Relaxed structures: NaS

In NaS, every S atom was replaced by Se or Te. Each began in the structure of NaS, and the atoms and the lattice relaxed within its symmetry.

NaS (C2/m), relaxed in HSE06 (VASP):
{"group": "C2/m", "cell": {"a": 5.834, "b": 5.655, "c": 5.638, "beta": 114.22}, "sites": [["Na", "4i", 0.2135, 0, 0.2671], ["S", "4i", 0.1607, 0.5, 0.1777]]}

NaS (C2/m), relaxed in PBEsol (Quantum ESPRESSO):
{"group": "C2/m", "cell": {"a": 5.802, "b": 5.621, "c": 5.627, "beta": 114.11}, "sites": [["Na", "4i", 0.2133, 0, 0.2683], ["S", "4i", 0.1634, 0.5, 0.1786]]}

NaS (C2/m), relaxed in r2SCAN (VASP):
{"group": "C2/m", "cell": {"a": 5.767, "b": 5.658, "c": 5.602, "beta": 114.18}, "sites": [["Na", "4i", 0.2117, 0, 0.2673], ["S", "4i", 0.1632, 0.5, 0.1802]]}

NaS (C2/m), relaxed in LDA (GPAW):
{"group": "C2/m", "cell": {"a": 5.663, "b": 5.524, "c": 5.522, "beta": 114.42}, "sites": [["Na", "4i", 0.2137, 0, 0.2696], ["S", "4i", 0.168, 0.5, 0.1813]]}

NaS (C2/m), relaxed in rSCAN (VASP):
{"group": "C2/m", "cell": {"a": 5.778, "b": 5.652, "c": 5.587, "beta": 113.86}, "sites": [["Na", "4i", 0.211, 0, 0.268], ["S", "4i", 0.162, 0.5, 0.1794]]}

NaS (C2/m), relaxed in LC-ωPBE (VASP):
{"group": "C2/m", "cell": {"a": 5.745, "b": 5.636, "c": 5.601, "beta": 114.45}, "sites": [["Na", "4i", 0.2117, 0, 0.2679], ["S", "4i", 0.1617, 0.5, 0.1777]]}

NaS (C2/m), relaxed in vdW-DF-cx (SIESTA):
{"group": "C2/m", "cell": {"a": 5.852, "b": 5.67, "c": 5.691, "beta": 114.63}, "sites": [["Na", "4i", 0.2141, 0, 0.2666], ["S", "4i", 0.1662, 0.5, 0.1818]]}

NaSe (C2/m), relaxed in HSE06 (VASP):
{"group": "C2/m", "cell": {"a": 6.154, "b": 5.912, "c": 5.977, "beta": 114.99}, "sites": [["Na", "4i", 0.2228, 0, 0.2624], ["Se", "4i", 0.1764, 0.5, 0.1912]]}

NaSe (C2/m), relaxed in PBEsol (Quantum ESPRESSO):
{"group": "C2/m", "cell": {"a": 6.108, "b": 5.876, "c": 5.958, "beta": 115.21}, "sites": [["Na", "4i", 0.223, 0, 0.2637], ["Se", "4i", 0.18, 0.5, 0.1932]]}

NaSe (C2/m), relaxed in r2SCAN (VASP):
{"group": "C2/m", "cell": {"a": 6.092, "b": 5.929, "c": 5.937, "beta": 114.91}, "sites": [["Na", "4i", 0.222, 0, 0.2632], ["Se", "4i", 0.1791, 0.5, 0.1939]]}

NaSe (C2/m), relaxed in LDA (GPAW):
{"group": "C2/m", "cell": {"a": 5.958, "b": 5.776, "c": 5.844, "beta": 115.77}, "sites": [["Na", "4i", 0.2239, 0, 0.2646], ["Se", "4i", 0.1855, 0.5, 0.197]]}

NaSe (C2/m), relaxed in LC-ωPBE (VASP):
{"group": "C2/m", "cell": {"a": 6.049, "b": 5.891, "c": 5.937, "beta": 115.47}, "sites": [["Na", "4i", 0.2218, 0, 0.2632], ["Se", "4i", 0.1784, 0.5, 0.1912]]}

NaSe (C2/m), relaxed in vdW-DF-cx (SIESTA):
{"group": "C2/m", "cell": {"a": 6.151, "b": 5.937, "c": 6.027, "beta": 115.67}, "sites": [["Na", "4i", 0.2233, 0, 0.2622], ["Se", "4i", 0.1843, 0.5, 0.1975]]}

NaTe (C2/m), unstable to distortion according to a learned potential, relaxed in HSE06 (VASP):
{"group": "C2/m", "cell": {"a": 6.619, "b": 6.379, "c": 6.502, "beta": 116.37}, "sites": [["Na", "4i", 0.2309, 0, 0.2625], ["Te", "4i", 0.1959, 0.5, 0.2051]]}

NaTe (C2/m), unstable to distortion according to a learned potential, relaxed in PBEsol (Quantum ESPRESSO):
{"group": "C2/m", "cell": {"a": 6.561, "b": 6.337, "c": 6.477, "beta": 117.64}, "sites": [["Na", "4i", 0.2336, 0, 0.261], ["Te", "4i", 0.204, 0.5, 0.212]]}

NaTe (C2/m), unstable to distortion according to a learned potential, relaxed in r2SCAN (VASP):
{"group": "C2/m", "cell": {"a": 6.59, "b": 6.41, "c": 6.48, "beta": 116.0}, "sites": [["Na", "4i", 0.2297, 0, 0.2622], ["Te", "4i", 0.1968, 0.5, 0.2072]]}

NaTe (C2/m), unstable to distortion according to a learned potential, relaxed in LDA (GPAW):
{"group": "C2/m", "cell": {"a": 6.409, "b": 6.23, "c": 6.346, "beta": 118.05}, "sites": [["Na", "4i", 0.2345, 0, 0.2616], ["Te", "4i", 0.2082, 0.5, 0.2147]]}

NaTe (C2/m), unstable to distortion according to a learned potential, relaxed in LC-ωPBE (VASP):
{"group": "C2/m", "cell": {"a": 6.506, "b": 6.342, "c": 6.452, "beta": 116.53}, "sites": [["Na", "4i", 0.2291, 0, 0.2624], ["Te", "4i", 0.1966, 0.5, 0.2041]]}

NaTe (C2/m), unstable to distortion according to a learned potential, relaxed in vdW-DF-cx (SIESTA):
{"group": "C2/m", "cell": {"a": 6.603, "b": 6.38, "c": 6.531, "beta": 117.65}, "sites": [["Na", "4i", 0.235, 0, 0.2603], ["Te", "4i", 0.2063, 0.5, 0.2144]]}

NaSe (C2/m), held on the lattice of NaS, relaxed in HSE06 (VASP):
{"group": "C2/m", "cell": {"a": 5.831, "b": 5.655, "c": 5.636, "beta": 114.23}, "sites": [["Na", "4i", 0.2186, 0, 0.2657], ["Se", "4i", 0.1838, 0.5, 0.1968]]}

NaSe (C2/m), held on the lattice of NaS, relaxed in PBEsol (Quantum ESPRESSO):
{"group": "C2/m", "cell": {"a": 5.803, "b": 5.621, "c": 5.627, "beta": 114.12}, "sites": [["Na", "4i", 0.2196, 0, 0.2662], ["Se", "4i", 0.186, 0.5, 0.1982]]}

NaSe (C2/m), held on the lattice of NaS, relaxed in r2SCAN (VASP):
{"group": "C2/m", "cell": {"a": 5.771, "b": 5.656, "c": 5.604, "beta": 114.19}, "sites": [["Na", "4i", 0.2192, 0, 0.2653], ["Se", "4i", 0.1862, 0.5, 0.1996]]}

NaSe (C2/m), held on the lattice of NaS, relaxed in LDA (GPAW):
{"group": "C2/m", "cell": {"a": 5.663, "b": 5.523, "c": 5.521, "beta": 114.41}, "sites": [["Na", "4i", 0.2208, 0, 0.2657], ["Se", "4i", 0.1903, 0.5, 0.2017]]}

NaSe (C2/m), held on the lattice of NaS, relaxed in rSCAN (VASP):
{"group": "C2/m", "cell": {"a": 5.774, "b": 5.649, "c": 5.589, "beta": 113.87}, "sites": [["Na", "4i", 0.2149, 0, 0.2656], ["Se", "4i", 0.1846, 0.5, 0.1994]]}

NaSe (C2/m), held on the lattice of NaS, relaxed in LC-ωPBE (VASP):
{"group": "C2/m", "cell": {"a": 5.738, "b": 5.63, "c": 5.591, "beta": 114.5}, "sites": [["Na", "4i", 0.2183, 0, 0.266], ["Se", "4i", 0.1848, 0.5, 0.1967]]}

NaSe (C2/m), held on the lattice of NaS, relaxed in vdW-DF-cx (SIESTA):
{"group": "C2/m", "cell": {"a": 5.852, "b": 5.67, "c": 5.692, "beta": 114.64}, "sites": [["Na", "4i", 0.2208, 0, 0.2641], ["Se", "4i", 0.1901, 0.5, 0.2021]]}
